Computed properties of SrMnIrAs2 (F222)

This crystal was built from SrMnRhAs2 (I-4m2) by replacing Rh by Ir.

How was it computed?
VASP relaxed the cell in PBEsol, with PBE PAW potentials (Mn_pv, As, Sr_sv, Ir), a 500 eV cutoff, Gaussian smearing of 0.1 eV. That geometry also served for r2SCAN (GPAW). A copy was also relaxed with the machine-learned potential MACE-MPA-0.

Computing times, on virtual CPUs of a shared AMD EPYC server
Method | k-points | One run
PBEsol (VASP) | 5×6×6 | not given
r2SCAN (GPAW) | 5×6×6 | 17 min on 8 CPUs
MS-B86bl (VASP) | 5×6×6 | not given
MACE-MPA-0 | n/a | under 1 s on 1 CPU
PBEsol+DMFT (w2dynamics) | 10×10×10 | not given
One run is the wall time to compute the 10-atom cell from scratch, at fixed geometry with those k-points, plus any analysis of its bands, orbitals and charges, which differs between methods. DMFT's k-points and times are for primitive cells, which can have fewer atoms, and one run covers its bands and all the iterations of its loop.

To within 0.02 Å, the relaxed crystal has the higher symmetry I-4m2. In a test of crystals so near a higher symmetry, about one in twenty had stopped over 1 meV per atom short of its minimum. The formation energy's elemental references include antiferromagnetic fcc Mn. The density of states is a broadened average over interpolated bands, and can be 20% or more from the value at the Fermi level itself. Bulk SrMnIrAs2 was computed with one antiparallel order, which can lower its symmetry. At its relaxed geometry under PBEsol, the parallel order ends about 55 meV per magnetic atom higher, and no other order was tried.

Where are the atoms?
data_SrMnIrAs2
_symmetry_space_group_name_H-M 'F222'
_symmetry_Int_Tables_number 22
_cell_length_a 5.596
_cell_length_b 5.598
_cell_length_c 12.283
_cell_angle_alpha 90
_cell_angle_beta 90
_cell_angle_gamma 90
loop_
_atom_site_label
_atom_site_fract_x
_atom_site_fract_y
_atom_site_fract_z
Mn1 0.25 0.25 0.75
As1 0 0 0.3658
Sr1 0 0 0
Ir1 0.25 0.25 0.25

What does the calculation predict?
Property | Method and value
Formation energy (eV/atom) | PBEsol gives −0.602, MACE-MPA-0 gives −0.605
Volume per atom (Å³) | PBEsol gives 19.24, MACE-MPA-0 gives 20.40
Bulk modulus (GPa) | MACE-MPA-0 gives 71
Density of states within 0.4 eV of E_F (states/eV per atom) | PBEsol gives 0.54, r2SCAN gives 0.40

It has no band gap in PBEsol, and the states at the Fermi level are mainly Mn d and Ir d. r2SCAN-L in the program VASP has no result, as it failed a test of convergence. Dynamical mean-field theory (PBEsol+DMFT in w2dynamics; U = 6 eV and J = 0.76 eV on Mn d; a static U of 2 eV on As p) describes the paramagnet at 600 K. Such results depend on U and J, and some true Mott insulators stay metals. The paramagnet is a bad metal, in which d electrons of Mn scatter too strongly to form quasiparticles, so it has no mass enhancement. It has unscreened d moments of up to 2.4 μB.

What is known of its stability?
At 0 K, MACE-MPA-0 finds no imaginary vibration in a supercell of 80 atoms.